Relaxed structures: Fe6Al2B

One point defect at a time was put into Fe6Al2B: B-on-Al antisite; Al-on-Fe antisite (13-fold site). The perfect cell has 27 atoms. Its lattice was held, and the atoms relaxed.

Fe6Al2B (P-62m), spin-polarized, relaxed in r2SCAN+rVV10:
{"group": "P-62m", "cell": {"a": 6.426, "c": 2.873}, "sites": [["Al", "2c", "1/3", "2/3", 0], ["B", "1b", 0, 0, 0.5], ["Fe", "3f", 0, 0.7603, 0], ["Fe", "3g", 0, 0.3617, 0.5]]}

A neutral B-on-Al antisite in Fe6Al2B (P-62m), 27-atom cell, spin-polarized, relaxed in r2SCAN:
{"group": "P-6", "cell": {"a": 6.439, "c": 8.658}, "sites": [["Al", "1c", "1/3", "2/3", 0], ["Al", "2h", "1/3", "2/3", 0.3209], ["Al", "2i", "2/3", "1/3", 0.3462], ["B", "1b", 0, 0, 0.5], ["B", "1e", "2/3", "1/3", 0], ["B", "2g", 0, 0, 0.1573], ["Fe", "3j", 0.2534, 0.2505, 0], ["Fe", "3k", 0.0146, 0.3653, 0.5], ["Fe", "6l", 0.0008, 0.7636, 0.3288], ["Fe", "6l", 0.3968, 0.0375, 0.1575]]}

A neutral B-on-Al antisite in Fe6Al2B (P-62m), 27-atom cell, spin-polarized, relaxed in PBEsol:
{"group": "P-6", "cell": {"a": 6.361, "c": 8.418}, "sites": [["Al", "1c", "1/3", "2/3", 0], ["Al", "2h", "1/3", "2/3", 0.3209], ["Al", "2i", "2/3", "1/3", 0.3453], ["B", "1b", 0, 0, 0.5], ["B", "1e", "2/3", "1/3", 0], ["B", "2g", 0, 0, 0.1604], ["Fe", "3j", 0.2484, 0.2471, 0], ["Fe", "3k", 0.0126, 0.37, 0.5], ["Fe", "6l", 0.0018, 0.7643, 0.3286], ["Fe", "6l", 0.402, 0.0364, 0.1563]]}

A neutral B-on-Al antisite in Fe6Al2B (P-62m), 27-atom cell, spin-polarized, relaxed in r2SCAN+rVV10:
{"group": "P-6", "cell": {"a": 6.426, "c": 8.619}, "sites": [["Al", "1c", "1/3", "2/3", 0], ["Al", "2h", "1/3", "2/3", 0.3209], ["Al", "2i", "2/3", "1/3", 0.346], ["B", "1b", 0, 0, 0.5], ["B", "1e", "2/3", "1/3", 0], ["B", "2g", 0, 0, 0.1573], ["Fe", "3j", 0.2537, 0.2511, 0], ["Fe", "3k", 0.0144, 0.3658, 0.5], ["Fe", "6l", 0.0009, 0.7632, 0.3289], ["Fe", "6l", 0.3967, 0.0371, 0.1576]]}

A neutral Al-on-Fe antisite (13-fold site) in Fe6Al2B (P-62m), 27-atom cell, spin-polarized, relaxed in r2SCAN:
{"group": "Amm2", "cell": {"a": 8.658, "b": 11.153, "c": 6.439}, "sites": [["Al", "2a", 0, 0, 0.6311], ["Al", "4e", 0.5, 0.1649, 0.5002], ["Al", "8f", 0.172, 0.1738, 0.497], ["B", "2a", 0, 0, 0.0108], ["B", "4c", 0.3329, 0, 0.0007], ["Fe", "2b", 0.5, 0, 0.237], ["Fe", "4c", 0.1668, 0, 0.2466], ["Fe", "4c", 0.3261, 0, 0.6351], ["Fe", "4d", 0, 0.1793, 0.1817], ["Fe", "4e", 0.5, 0.1195, 0.8799], ["Fe", "8f", 0.166, 0.1177, 0.8828], ["Fe", "8f", 0.3361, 0.1794, 0.1783]]}

A neutral Al-on-Fe antisite (13-fold site) in Fe6Al2B (P-62m), 27-atom cell, spin-polarized, relaxed in PBEsol:
{"group": "Amm2", "cell": {"a": 8.418, "b": 11.017, "c": 6.361}, "sites": [["Al", "2a", 0, 0, 0.6359], ["Al", "4e", 0.5, 0.1663, 0.5018], ["Al", "8f", 0.1716, 0.1738, 0.4969], ["B", "2a", 0, 0, 0.009], ["B", "4c", 0.3332, 0, 0.9999], ["Fe", "2b", 0.5, 0, 0.2384], ["Fe", "4c", 0.1671, 0, 0.243], ["Fe", "4c", 0.3271, 0, 0.6261], ["Fe", "4d", 0, 0.1833, 0.1844], ["Fe", "4e", 0.5, 0.1182, 0.8794], ["Fe", "8f", 0.1675, 0.1178, 0.8814], ["Fe", "8f", 0.3363, 0.1817, 0.1835]]}

A neutral Al-on-Fe antisite (13-fold site) in Fe6Al2B (P-62m), 27-atom cell, spin-polarized, relaxed in r2SCAN+rVV10:
{"group": "Amm2", "cell": {"a": 8.619, "b": 11.131, "c": 6.426}, "sites": [["Al", "2a", 0, 0, 0.6312], ["Al", "4e", 0.5, 0.1648, 0.5002], ["Al", "8f", 0.1718, 0.1738, 0.4969], ["B", "2a", 0, 0, 0.0109], ["B", "4c", 0.333, 0, 0.0008], ["Fe", "2b", 0.5, 0, 0.2376], ["Fe", "4c", 0.1669, 0, 0.247], ["Fe", "4c", 0.3262, 0, 0.6348], ["Fe", "4d", 0, 0.1795, 0.1818], ["Fe", "4e", 0.5, 0.1198, 0.8797], ["Fe", "8f", 0.1661, 0.1179, 0.8825], ["Fe", "8f", 0.3361, 0.1797, 0.1785]]}
